Orthorhombic CoCu3 from first principles

The starting structure is that of Cu (Fm-3m), with 1/4 of the Cu replaced by Co in one ordered arrangement.

We optimised the atoms and lattice with plane-wave PBEsol in GPAW, keeping the symmetry. We then ran rSCAN (VASP) on the result. For comparison we relaxed it with the machine-learned potential SevenNet-0.

Computing times, on virtual CPUs of a shared server
Method | k-points | One run
PBEsol (GPAW) | 9×9×15 | 2.9 min on 6 CPUs
rSCAN (VASP) | 9×9×15 | not given
SevenNet-0 | n/a | under 1 s on 1 CPU
One run is the wall time to compute the 4-atom cell from scratch, at fixed geometry with those k-points, plus any analysis of its bands, orbitals and charges, which differs between methods.

The density of states is a broadened average over interpolated bands, and can be 20% or more from the value at the Fermi level itself. The Fermi velocity is from interpolated bands, which at times puts it 10 to 20% too low. Bulk CoCu3 was computed with parallel spins. At its relaxed geometry under PBEsol, the lower of two antiparallel starts ends about 15 meV per magnetic atom higher, and no other order was tried. The k-mesh alone can make changes of about 3% in the density of states, so its trend here is hardly resolved.

The crystal is orthorhombic (Cmmm). Its primitive cell in POSCAR format:
CoCu3
1.0
2.5266 0 3.5965
2.5266 0 -3.5965
0 2.452 0
Co Cu
1 3
Direct
0.5 0.5 0
0 0 0
0.5 0 0.5
0 0.5 0.5

Property | PBEsol | SevenNet-0 | rSCAN
Formation energy (eV/atom) | 0.125 | 0.119 | n/a
Spin moment per atom (μB) | 0.33 | n/a | 0.45
Volume per atom (Å³) | 11.14 | 11.65 | n/a
Bulk modulus (GPa) | n/a | 147 | n/a
Density of states at E_F (states/eV per atom) | 0.69 | n/a | 0.49
Mean Fermi velocity (10⁵ m/s) | 3.4 | n/a | 4.5

It has no band gap in PBEsol, and the states at the Fermi level are mainly Co d and Cu d.

At 0 K, SevenNet-0 finds no imaginary vibration in a supercell of 64 atoms. In PBEsol it is unstable against its elements.